Relaxed structures: LiB4Ge

In LiB4Ge, one Li atom in 4 was replaced by Zn, In or Pb. All runs used one cell of 24 atoms, in which the atoms and the lattice relaxed.

Zn substituting for Li in LiB4Ge (Pmmm), 1 in 4, relaxed in PBE (GPAW):
{"group": "Fmmm", "cell": {"a": 7.174, "b": 10.463, "c": 12.179}, "sites": [["B", "16k", 0.25, 0.1658, 0.25], ["B", "16o", 0.2473, 0.1661, 0.5], ["B", "32p", 0.2499, 0.0826, 0.3754], ["Ge", "16m", 0, 0.2444, 0.3732], ["Li", "4b", 0, 0, 0.5], ["Li", "8i", 0, 0, 0.2482], ["Zn", "4a", 0, 0, 0]]}

In substituting for Li in LiB4Ge (Pmmm), 1 in 4, relaxed in PBE (GPAW):
{"group": "Fmmm", "cell": {"a": 7.378, "b": 10.53, "c": 12.203}, "sites": [["B", "16k", 0.25, 0.166, 0.25], ["B", "16o", 0.2381, 0.1674, 0.5], ["B", "32p", 0.2388, 0.0825, 0.3744], ["Ge", "16m", 0, 0.2378, 0.3711], ["In", "4a", 0, 0, 0], ["Li", "4b", 0, 0, 0.5], ["Li", "8i", 0, 0, 0.2464]]}

Pb substituting for Li in LiB4Ge (Pmmm), 1 in 4, relaxed in PBE (GPAW):
{"group": "Fmmm", "cell": {"a": 7.726, "b": 10.515, "c": 12.121}, "sites": [["B", "16k", 0.25, 0.1662, 0.25], ["B", "16o", 0.2254, 0.1698, 0.5], ["B", "32p", 0.2206, 0.0825, 0.3735], ["Ge", "16m", 0, 0.2336, 0.3704], ["Li", "4b", 0, 0, 0.5], ["Li", "8i", 0, 0, 0.2436], ["Pb", "4a", 0, 0, 0]]}
